Computed properties of CsNaSeO4 (P-3m1)

CsNaSeO4 was built from KNaSeO4 (P-3m1; itself made from KNaSO4 by substitution) by replacing K by Cs.

Structure relaxed by PBEsol in the program GPAW. Also run on that structure: the hybrid HSE06@PBE (GPAW) and mBJ (VASP). Relaxed separately: the machine-learned potential MACE-MPA-0+D3(BJ).

Computing times, on virtual CPUs of a shared server
Method | k-points | One run
PBEsol (GPAW) | 5×5×4 | 5.1 min on 2 CPUs
mBJ (VASP) | 5×5×4 | not given
HSE06@PBE (GPAW) | 3×3×2 | 3.3 min on 4 CPUs
MACE-MPA-0+D3(BJ) | n/a | under 1 s on 1 CPU
One run is the wall time to compute the 14-atom cell from scratch, at fixed geometry with those k-points, plus any analysis of its bands, orbitals and charges, which differs between methods.

A machine-learned potential finds that this structure, once disturbed, distorts and gains at least 64 meV per atom.

data_CsNaSeO4
_symmetry_space_group_name_H-M 'P-3m1'
_symmetry_Int_Tables_number 164
_cell_length_a 6.053
_cell_length_b 6.053
_cell_length_c 7.879
_cell_angle_alpha 90
_cell_angle_beta 90
_cell_angle_gamma 120
loop_
_atom_site_label
_atom_site_fract_x
_atom_site_fract_y
_atom_site_fract_z
O1 0.1832 0.3664 0.2885
O2 0.3333 0.6667 0.0061
Na1 0 0 0.5
Na2 0 0 0
Cs1 0.6667 0.3333 0.3425
Se1 0.3333 0.6667 0.2142

At 0 K, MACE-MPA-0+D3(BJ) finds it unstable, with imaginary vibration at the zone centre (down to 58i cm⁻¹).

Property | Method and value
Band gap (eV) | PBEsol gives 3.53, HSE06@PBE gives 5.42, mBJ gives 6.31
Formation energy (eV/atom) | PBEsol gives −1.348, MACE-MPA-0+D3(BJ) gives −1.517
Volume per atom (Å³) | PBEsol gives 17.86, MACE-MPA-0+D3(BJ) gives 17.68
Harmonic-mean electron mass (m_e) | PBEsol gives 0.502

In PBEsol the gap is direct; the valence edge is mainly O p; the conduction edge is mainly O p and O s.